Relaxed structures: AuBr

The amount of Pt in AuBr was varied, by putting it in place of one Au atom in cells of 32, 16 and 8 atoms. In each cell the atoms and the lattice relaxed.

AuBr (P42/ncm), relaxed in LDA (Quantum ESPRESSO):
{"group": "P4_2/ncm", "origin": 2, "cell": {"a": 4.02, "c": 12.533}, "sites": [["Au", "4c", 0, 0, 0.5], ["Br", "4e", 0.25, 0.25, 0.3391]]}

Pt substituting for Au in AuBr (P42/ncm), 6.25% Pt, spin-polarized, relaxed in rev-vdW-DF2 (VASP):
{"group": "C2/m", "cell": {"a": 11.721, "b": 11.577, "c": 14.048, "beta": 114.37}, "sites": [["Au", "2a", 0, 0, 0], ["Au", "4e", 0.25, 0.25, 0], ["Au", "4g", 0, 0.2567, 0], ["Au", "4i", 0.2445, 0.5, 0.003], ["Au", "8j", 0.125, 0.1249, 0.5002], ["Au", "8j", 0.125, 0.375, 0.5], ["Br", "4i", 0.0395, 0.5, 0.8421], ["Br", "4i", 0.0462, 0, 0.8426], ["Br", "4i", 0.2042, 0.5, 0.6599], ["Br", "4i", 0.2049, 0, 0.6604], ["Br", "8j", 0.0454, 0.2499, 0.3401], ["Br", "8j", 0.2043, 0.2461, 0.1589], ["Pt", "2b", 0, 0.5, 0]]}

Pt substituting for Au in AuBr (P42/ncm), 12.5% Pt, relaxed in rev-vdW-DF2 (VASP):
16
Lattice="-4.0622 0 -4.0622 -4.081 0.004 4.081 4.0678 12.9042 -0.0056" pbc="T T T"
Br -4.068 1.163 -2.025
Br -0.002 7.624 -2.029
Au -3.052 3.228 -1.01
Au -1.018 9.68 -1.013
Br 2.081 11.689 -0.05
Br -6.109 5.296 0.016
Br -2.036 5.292 0.005
Br -2.034 11.736 0.003
Au -5.093 3.23 1.031
Au -1.021 3.228 1.021
Au -3.059 9.682 1.028
Au 1.013 9.68 1.018
Br -4.076 1.163 2.045
Br -0.056 7.67 2.087
Au -3.062 3.23 3.062
Pt -1.028 9.682 3.059

Pt substituting for Au in AuBr (P42/ncm), 25% Pt, relaxed in rev-vdW-DF2 (VASP):
8
Lattice="4.0063 0.0117 -0.0447 0.0447 0.0117 -4.0063 0.0452 13.0388 -0.0452" pbc="T T T"
Br 2.054 5.378 -4.035
Au 3.05 3.277 -3.05
Au 1.069 9.791 -3.05
Br 0.038 1.165 -2.019
Br 3.999 7.759 -2.018
Pt 3.05 9.791 -1.069
Au 1.024 3.266 -1.024
Br 2.101 11.823 -0.12

Pt substituting for Au in AuBr (P42/ncm), 25% Pt, relaxed in LDA (Quantum ESPRESSO):
8
Lattice="3.9045 0.0023 -0.0406 0.0406 0.0023 -3.9045 0.0146 12.7051 -0.0146" pbc="T T T"
Br 1.997 5.257 -3.929
Au 2.962 3.18 -2.962
Au 1.018 9.531 -2.949
Br 0.023 1.101 -1.955
Br 3.873 7.52 -1.941
Au 0.99 3.177 -0.99
Pt 2.949 9.531 -1.018
Br 2.026 11.542 -0.094
